Relaxed structures: Sb2SeTe2

Sheets with different numbers of (001) layers were taken from layered Sb2SeTe2, stacked as in the bulk. Indices refer to the conventional cell of the ordered crystal (P-1). On the hexagonal axes of the simpler crystal in which Se and Te aren't told apart, (001) is of the type {0001}. Each sheet stands free in vacuum, and its atoms and in-plane lattice relaxed.

Sb2SeTe2 (P2/m), relaxed in HSE06+D3 (VASP):
{"group": "P2/m", "cell": {"a": 7.219, "b": 4.175, "c": 10.378, "beta": 102.42}, "sites": [["Sb", "2m", 0.401, 0, 0.2012], ["Sb", "2n", 0.1103, 0.5, 0.8043], ["Se", "2m", 0.2262, 0, 0.6591], ["Te", "1a", 0, 0, 0], ["Te", "1e", 0.5, 0.5, 0], ["Te", "2n", 0.2801, 0.5, 0.3687]]}

Sb2SeTe2 (P2/m), relaxed in rVV10 (our DFT code):
{"group": "P2/m", "cell": {"a": 7.441, "b": 4.306, "c": 10.321, "beta": 102.92}, "sites": [["Sb", "2m", 0.403, 0, 0.2071], ["Sb", "2n", 0.1087, 0.5, 0.7973], ["Se", "2m", 0.2209, 0, 0.6465], ["Te", "1a", 0, 0, 0], ["Te", "1e", 0.5, 0.5, 0], ["Te", "2n", 0.2821, 0.5, 0.3787]]}

Sb2SeTe2 (P2/m), relaxed in r2SCAN+D3(BJ) (our DFT code):
{"group": "P2/m", "cell": {"a": 7.249, "b": 4.197, "c": 10.404, "beta": 102.29}, "sites": [["Sb", "2m", 0.4006, 0, 0.2015], ["Sb", "2n", 0.1107, 0.5, 0.804], ["Se", "2m", 0.2262, 0, 0.6577], ["Te", "1a", 0, 0, 0], ["Te", "1e", 0.5, 0.5, 0], ["Te", "2n", 0.2786, 0.5, 0.3695]]}

A sheet of Sb2SeTe2 (P2/m), 1 layer, relaxed in HSE06+D3 (VASP):
10
Lattice="4.1612 0 0 0 7.1982 0 0 0 20.6173" pbc="T T F"
Te 2.081 1.207 6.557
Se 0 4.799 6.841
Sb 0 2.44 8.263
Sb 2.081 5.971 8.307
Te 0 0 10.309
Te 2.081 3.599 10.309
Sb 2.081 1.227 12.31
Sb 0 4.759 12.354
Se 0 2.399 13.776
Te 2.081 5.991 14.06

A sheet of Sb2SeTe2 (P2/m), 1 layer, relaxed in rVV10 (our DFT code):
10
Lattice="4.2624 0 0 0 7.3723 0 0 0 20.6173" pbc="T T F"
Te 2.131 1.241 6.471
Se 0 4.923 6.737
Sb 0 2.509 8.213
Sb 2.131 6.123 8.245
Te 0 0 10.309
Te 2.131 3.686 10.309
Sb 2.131 1.249 12.372
Sb 0 4.864 12.404
Se 0 2.449 13.88
Te 2.131 6.131 14.146

A sheet of Sb2SeTe2 (P2/m), 1 layer, relaxed in r2SCAN+D3(BJ) (our DFT code):
10
Lattice="4.1794 0 0 0 7.2276 0 0 0 20.6173" pbc="T T F"
Te 2.09 1.218 6.539
Se 0 4.825 6.817
Sb 0 2.457 8.257
Sb 2.09 6.002 8.297
Te 0 0 10.309
Te 2.09 3.614 10.309
Sb 2.09 1.226 12.32
Sb 0 4.77 12.36
Se 0 2.402 13.801
Te 2.09 6.01 14.078

A sheet of Sb2SeTe2 (P2/m), 2 layers, relaxed in HSE06+D3 (VASP):
20
Lattice="4.1672 0 0 0 7.2053 0 0 0 30.6713" pbc="T T F"
Te 2.084 1.223 6.488
Se 0.001 4.818 6.766
Sb 0.001 2.454 8.195
Sb 2.085 5.987 8.223
Te 0.001 0.01 10.23
Te 2.084 3.621 10.231
Sb 2.085 1.241 12.211
Sb 0.001 4.776 12.283
Se 0 2.403 13.693
Te 2.084 6.023 13.981
Te 2.083 3.42 16.69
Se 4.167 7.04 16.978
Sb 4.167 4.666 18.388
Sb 2.082 0.997 18.46
Te 4.167 2.228 20.441
Te 2.083 5.821 20.441
Sb 2.082 3.455 22.448
Sb 4.167 6.988 22.476
Se 4.167 4.625 23.905
Te 2.083 1.014 24.183

A sheet of Sb2SeTe2 (P2/m), 2 layers, relaxed in rVV10 (our DFT code):
20
Lattice="4.281 -0.0001 0 -0.0001 7.4043 0 0 0 30.6713" pbc="T T F"
Te 2.14 1.238 6.457
Se 4.28 4.928 6.719
Sb 4.28 2.5 8.196
Sb 2.14 6.128 8.203
Te 2.14 3.705 10.276
Te 4.28 7.388 10.281
Sb 2.14 1.249 12.304
Sb 0 4.876 12.379
Se 0 2.433 13.85
Te 2.14 6.18 14.11
Te 2.141 3.523 16.561
Se 0 7.27 16.822
Sb 0 4.828 18.292
Sb 2.141 1.05 18.367
Te 0 2.315 20.39
Te 2.141 5.999 20.395
Sb 2.141 3.576 22.468
Sb 0 7.203 22.475
Se 0 4.775 23.952
Te 2.141 1.061 24.214

A sheet of Sb2SeTe2 (P2/m), 2 layers, relaxed in r2SCAN+D3(BJ) (our DFT code):
20
Lattice="4.1871 0 0 0 7.2377 0 0 0 30.6713" pbc="T T F"
Te 2.094 1.233 6.477
Se 0.001 4.84 6.747
Sb 0.001 2.465 8.199
Sb 2.095 6.014 8.211
Te 0.001 0.005 10.235
Te 2.094 3.64 10.236
Sb 2.095 1.238 12.215
Sb 0.001 4.786 12.299
Se 0 2.401 13.721
Te 2.094 6.051 14.002
Te 2.093 3.434 16.669
Se 0 7.084 16.95
Sb 4.186 4.699 18.372
Sb 2.092 1.009 18.457
Te 4.186 2.242 20.436
Te 2.093 5.845 20.435
Sb 2.093 3.471 22.46
Sb 4.187 7.02 22.473
Se 4.187 4.645 23.924
Te 2.093 1.014 24.195

A sheet of Sb2SeTe2 (P2/m), 3 layers, relaxed in HSE06+D3 (VASP):
30
Lattice="4.1687 0 0 0 7.2102 0 0 0 40.7253" pbc="T T F"
Te 2.084 1.215 6.444
Se 0 4.811 6.719
Sb 0 2.443 8.154
Sb 2.085 5.981 8.169
Te 0 0 10.18
Te 2.084 3.616 10.182
Sb 2.085 1.233 12.155
Sb 0 4.767 12.238
Se 0 2.396 13.642
Te 2.084 6.02 13.93
Te 2.084 3.435 16.62
Se 0 7.057 16.903
Sb 0 4.681 18.321
Sb 2.084 1.008 18.376
Te 0 2.239 20.363
Te 2.084 5.844 20.363
Sb 2.084 3.47 22.349
Sb 0 7.007 22.404
Se 0 4.631 23.823
Te 2.084 1.043 24.106
Te 2.084 5.668 26.796
Se 0 2.082 27.083
Sb 0 6.921 28.487
Sb 2.084 3.245 28.571
Te 2.084 0.862 30.544
Te 0 4.477 30.545
Sb 0 2.035 32.572
Sb 2.084 5.708 32.556
Se 0 6.877 34.007
Te 2.084 3.263 34.281

A sheet of Sb2SeTe2 (P2/m), 3 layers, relaxed in rVV10 (our DFT code):
30
Lattice="4.2874 0 0 -0.0001 7.4194 0 0 0 40.7253" pbc="T T F"
Te 2.143 1.214 6.454
Se 4.287 4.913 6.718
Sb 4.287 2.479 8.183
Sb 2.142 6.111 8.202
Te 2.143 3.686 10.266
Te 4.287 7.38 10.273
Sb 2.142 1.225 12.296
Sb 4.287 4.86 12.358
Se 4.287 2.416 13.836
Te 2.143 6.168 14.091
Te 2.144 3.52 16.538
Se 0 7.27 16.794
Sb 2.144 1.03 18.321
Sb 0 4.817 18.271
Te 0 2.304 20.363
Te 2.144 6.014 20.363
Sb 2.144 3.577 22.404
Sb 0 7.21 22.455
Se 0 4.758 23.931
Te 2.144 1.088 24.187
Te 2.144 5.859 26.635
Se 0.001 2.192 26.889
Sb 2.145 3.382 28.429
Sb 0.001 7.167 28.368
Te 2.144 0.922 30.459
Te 0.001 4.647 30.452
Sb 0.001 2.128 32.542
Sb 2.145 5.916 32.523
Se 0.001 7.114 34.007
Te 2.145 3.394 34.272

A sheet of Sb2SeTe2 (P2/m), 3 layers, relaxed in r2SCAN+D3(BJ) (our DFT code):
30
Lattice="4.19 0 0 0 7.245 0 0 0 40.7253" pbc="T T F"
Te 2.095 1.218 6.462
Se 0 4.829 6.728
Sb 0 2.443 8.188
Sb 2.095 6 8.182
Te 2.095 3.629 10.214
Te 0 7.234 10.211
Sb 2.095 1.221 12.181
Sb 0 4.766 12.281
Se 0 2.386 13.695
Te 2.095 6.043 13.974
Te 2.095 3.447 16.608
Se 0 7.1 16.882
Sb 0 4.707 18.315
Sb 2.095 1.014 18.373
Te 0 2.25 20.363
Te 2.095 5.872 20.363
Sb 2.095 3.486 22.352
Sb 0 7.037 22.41
Se 0 4.644 23.843
Te 2.095 1.052 24.118
Te 2.095 5.701 26.751
Se 0 2.113 27.03
Sb 0 6.978 28.444
Sb 2.095 3.278 28.545
Te 2.095 0.871 30.511
Te 0 4.511 30.514
Sb 0 2.056 32.537
Sb 2.095 5.745 32.543
Se 0 6.916 33.997
Te 2.095 3.282 34.263
